Relaxed structures: InGa6Sb7

In InGa6Sb7, one Ga atom in 12 (site 1 of 3) was replaced by B or Cd. All runs used one cell of 28 atoms, in which the atoms and the lattice relaxed.

InGa6Sb7 (P1), relaxed in PBEsol:
28
Lattice="6.9137 -3.0948 -0.0076 5.5194 3.0927 9.6587 -1.3766 -6.1523 9.6462" pbc="T T T"
Sb 0.715 -1.617 2.167
Ga 1.398 0.001 4.15
Sb 6.224 -1.597 4.823
Ga 4.12 -3.084 5.497
Sb 2.081 -1.533 6.208
Ga 0.011 -3.076 6.826
Ga 6.916 -0.001 6.829
Sb 4.83 -4.699 7.477
Sb 4.821 1.471 7.487
Ga 2.755 -6.151 8.251
Ga 9.659 -3.076 8.254
Sb 0.781 -4.523 8.911
Sb 7.686 -1.448 8.914
In 5.532 -9.241 9.638
In 5.523 -3.071 9.648
Sb 3.385 -7.608 10.38
Sb 3.377 -1.438 10.39
Ga 8.301 -6.156 11.035
Ga 8.292 0.014 11.045
Sb 6.243 -4.694 11.815
Ga 4.13 -6.155 12.467
Ga 11.035 -3.08 12.47
Sb 2.075 -4.606 13.094
Sb 8.98 -1.531 13.096
Ga 6.927 -3.076 13.799
Sb 4.838 -1.579 14.479
Ga 9.648 -6.161 15.146
Sb 7.609 -4.61 15.857

B substituting for Ga (site 1 of 3) in InGa6Sb7 (P1), 1 in 12, relaxed in PBEsol:
28
Lattice="6.8299 -3.0558 0 5.4652 3.0586 9.5315 -1.3607 -6.0998 9.5227" pbc="T T T"
Sb 0.748 -1.662 2.184
Ga 1.46 0.02 4.121
Sb 6.163 -1.587 4.738
Ga 4.057 -2.985 5.492
Sb 2.133 -1.334 6.328
Ga 0.057 -2.984 6.722
Ga 6.813 -0.094 6.803
Sb 4.761 -4.654 7.392
Sb 4.595 1.255 7.499
B 2.741 0.014 8.14
Ga 2.706 -6.104 8.15
Sb 7.828 -1.629 8.728
Sb 0.717 -4.515 8.767
In 5.484 -2.972 9.482
In 5.424 2.987 9.559
Sb 3.31 -1.257 10.007
Sb 3.338 -7.54 10.261
Ga 8.224 -6.01 10.789
Ga 8.239 -0.072 10.856
Sb 6.162 -4.605 11.637
Ga 4.087 -6.071 12.306
Ga 10.865 -3.051 12.269
Sb 2.075 -4.478 12.874
Sb 8.863 -1.487 12.985
Ga 6.838 -3.05 13.641
Sb 4.754 -1.57 14.301
Ga 9.518 -6.16 15.05
Sb 7.464 -4.597 15.683

B substituting for Ga (site 1 of 3) in InGa6Sb7 (P1), 1 in 12, relaxed in r2SCAN:
28
Lattice="6.8533 -3.0667 0.0032 5.4859 3.0638 9.5696 -1.3635 -6.1274 9.5649" pbc="T T T"
Sb 0.746 -1.66 2.19
Ga 1.456 0.016 4.144
Sb 6.18 -1.589 4.762
Ga 4.076 -3.007 5.511
Sb 2.138 -1.354 6.348
Ga 0.055 -3.003 6.761
Ga 6.845 -0.093 6.829
Sb 4.777 -4.674 7.423
Sb 4.618 1.265 7.523
Ga 2.72 -6.13 8.187
B 2.754 0.009 8.176
Sb 0.728 -4.533 8.81
Sb 7.847 -1.629 8.769
In 5.506 -2.996 9.525
In 5.447 2.998 9.593
Sb 3.323 -1.277 10.06
Sb 3.35 -7.573 10.304
Ga 8.252 -6.042 10.85
Ga 8.269 -0.072 10.908
Sb 6.181 -4.63 11.691
Ga 10.91 -3.067 12.324
Ga 4.104 -6.107 12.357
Sb 2.082 -4.514 12.933
Sb 8.895 -1.503 13.034
Ga 6.864 -3.071 13.699
Sb 4.776 -1.581 14.361
Ga 9.555 -6.19 15.106
Sb 7.497 -4.618 15.747

B substituting for Ga (site 1 of 3) in InGa6Sb7 (P1), 1 in 12, relaxed in HISS+SOC:
28
Lattice="6.819 -3.0542 0.0001 5.4471 3.0356 9.5035 -1.3564 -6.0922 9.5072" pbc="T T T"
Sb 0.737 -1.646 2.173
Ga 1.445 0.009 4.12
Sb 6.144 -1.584 4.725
Ga 4.054 -2.991 5.472
Sb 2.129 -1.346 6.315
Ga 0.057 -2.986 6.725
Ga 6.8 -0.099 6.78
Sb 4.748 -4.65 7.372
Sb 4.58 1.247 7.477
Ga 2.709 -6.1 8.136
B 2.731 0.004 8.131
Sb 7.795 -1.627 8.71
Sb 0.725 -4.511 8.76
In 5.475 -2.987 9.453
In 5.416 2.969 9.52
Sb 3.305 -1.284 9.99
Sb 3.337 -7.544 10.234
Ga 8.208 -6.019 10.787
Ga 8.213 -0.082 10.836
Sb 6.141 -4.605 11.605
Ga 10.846 -3.066 12.238
Ga 4.084 -6.08 12.267
Sb 2.07 -4.501 12.855
Sb 8.837 -1.507 12.946
Ga 6.818 -3.063 13.605
Sb 4.743 -1.579 14.27
Ga 9.5 -6.167 15.008
Sb 7.447 -4.603 15.641

Cd substituting for Ga (site 1 of 3) in InGa6Sb7 (P1), 1 in 12, relaxed in PBEsol:
28
Lattice="6.901 -3.086 -0.0126 5.5003 3.0795 9.681 -1.4056 -6.1895 9.7081" pbc="T T T"
Sb 0.681 -1.592 2.139
Ga 1.358 -0.043 4.176
Sb 6.194 -1.598 4.86
Ga 4.096 -3.122 5.5
Sb 2.037 -1.612 6.171
Ga 6.906 0.043 6.846
Ga -0.001 -3.114 6.873
Sb 4.808 -4.707 7.515
Sb 4.828 1.524 7.453
Ga 2.738 -6.17 8.301
Cd 9.619 -3.097 8.293
Sb 0.778 -4.528 8.979
Sb 7.563 -1.389 8.961
In -1.389 -6.161 9.662
In 5.481 -3.083 9.713
Sb 3.35 -7.642 10.432
Sb 3.323 -1.515 10.519
Ga 8.249 0.022 11.078
Ga 1.37 -3.132 11.162
Sb 6.197 -4.735 11.874
Ga 4.091 -6.206 12.542
Ga 4.132 -0.029 12.524
Sb 8.958 -1.568 13.101
Sb 2.011 -4.692 13.198
Ga 6.908 -3.106 13.845
Sb 4.822 -1.602 14.529
Ga 2.734 -3.088 15.19
Sb 7.589 -4.64 15.91

Cd substituting for Ga (site 1 of 3) in InGa6Sb7 (P1), 1 in 12, relaxed in r2SCAN:
28
Lattice="6.93 -3.1001 -0.0132 5.5241 3.0968 9.7257 -1.4132 -6.2197 9.7525" pbc="T T T"
Sb 0.68 -1.6 2.153
Ga 1.364 -0.043 4.195
Sb 6.22 -1.603 4.88
Ga 4.116 -3.138 5.522
Sb 2.043 -1.626 6.192
Ga 0 -3.13 6.904
Ga 6.937 0.045 6.879
Sb 4.828 -4.729 7.547
Sb 4.859 1.541 7.484
Ga 2.749 -6.198 8.336
Cd 9.663 -3.109 8.33
Sb 0.779 -4.55 9.02
Sb 7.59 -1.386 9.006
In -1.397 -6.191 9.709
In 5.506 -3.097 9.756
Sb 3.359 -7.678 10.479
Sb 3.338 -1.528 10.575
Ga 8.281 0.028 11.131
Ga 1.375 -3.145 11.214
Sb 6.222 -4.757 11.93
Ga 4.107 -6.236 12.596
Ga 4.145 -0.028 12.581
Sb 8.991 -1.573 13.162
Sb 2.019 -4.713 13.258
Ga 6.934 -3.12 13.91
Sb 4.84 -1.605 14.596
Ga 2.747 -3.102 15.258
Sb 7.621 -4.661 15.982
